Computed properties of Zr3Se (P6322)

Zr3Se was built from Zr3O (P6322) by replacing O by C, then replacing C by Se.

Structure relaxed by PBE in the program Quantum ESPRESSO.

Computing times, on virtual CPUs of a shared server
Method | k-points | One run
PBE (Quantum ESPRESSO) | 6×6×6 | 2 min on 2 CPUs
r2SCAN (GPAW) | 6×6×6 | not given
One run is the wall time to compute the 8-atom cell from scratch, at fixed geometry with those k-points, plus any analysis of its bands, orbitals and charges, which differs between methods.

A machine-learned potential finds that this structure, once disturbed, distorts and gains at least 135 meV per atom. The density of states is a broadened average over interpolated bands, and can be 20% or more from the value at the Fermi level itself.

The crystal is hexagonal (P6322). Its primitive cell in POSCAR format:
Zr3Se
1.0
6.1148 0 0
-3.0574 5.2956 0
0 0 5.8211
Se Zr
2 6
Direct
0.6667 0.3333 0.75
0.3333 0.6667 0.25
0 0.6972 0.5
0 0.3028 0
0.6972 0.6972 0
0.6972 0 0.5
0.3028 0.3028 0.5
0.3028 0 0

At 0 K, PBE finds a vibration that is very soft or unstable.

Property | PBE
Formation energy (eV/atom) | −0.417
Volume per atom (Å³) | 23.56
Density of states at E_F (states/eV per atom) | 0.69
Highest phonon at Γ (cm⁻¹) | 302

It has no band gap in PBE, and the states at the Fermi level are mainly Zr d. The machine-learned potential SevenNet-0 has no result, as it relaxes the crystal to another structure.